Computed properties of SnWN2Se2 (P4mm)

The starting structure is that of TaNS (P4/nmm), with S replaced by Se and Ta replaced by equal parts of Sn and W in one ordered arrangement.

We optimised the atoms and lattice with plane-wave PBE+D3(BJ) in VASP, keeping the symmetry.

Computing times, on virtual CPUs of a shared server
Method | k-points | One run
PBE+D3(BJ) (VASP) | 11×11×5 | 1.9 min on 1 CPU
r2SCAN (VASP) | 11×11×5 | 3.9 min on 1 CPU
One run is the wall time to compute the 6-atom cell from scratch, at fixed geometry with those k-points, plus any analysis of its bands, orbitals and charges, which differs between methods.

A machine-learned potential finds that this structure, once disturbed, distorts and gains at least 145 meV per atom. The density of states is a broadened average over interpolated bands, and can be 20% or more from the value at the Fermi level itself.

The crystal is tetragonal (P4mm). Its primitive cell in POSCAR format:
SnWN2Se2
1.0
3.7839 0 0
0 3.7839 0
0 0 7.5552
N Se Sn W
2 2 1 1
Direct
0.5 0 0.9549
0 0.5 0.9549
0.5 0.5 0.5866
0 0 0.5269
0.5 0.5 0.1221
0 0 0.8546

Property | PBE+D3(BJ)
Formation energy (eV/atom) | 0.145
Volume per atom (Å³) | 18.03
Density of states at E_F (states/eV per atom) | 0.41

It has no band gap in PBE+D3(BJ), and the states at the Fermi level are mainly W d and Se p.

In PBE+D3(BJ) it is unstable against its elements.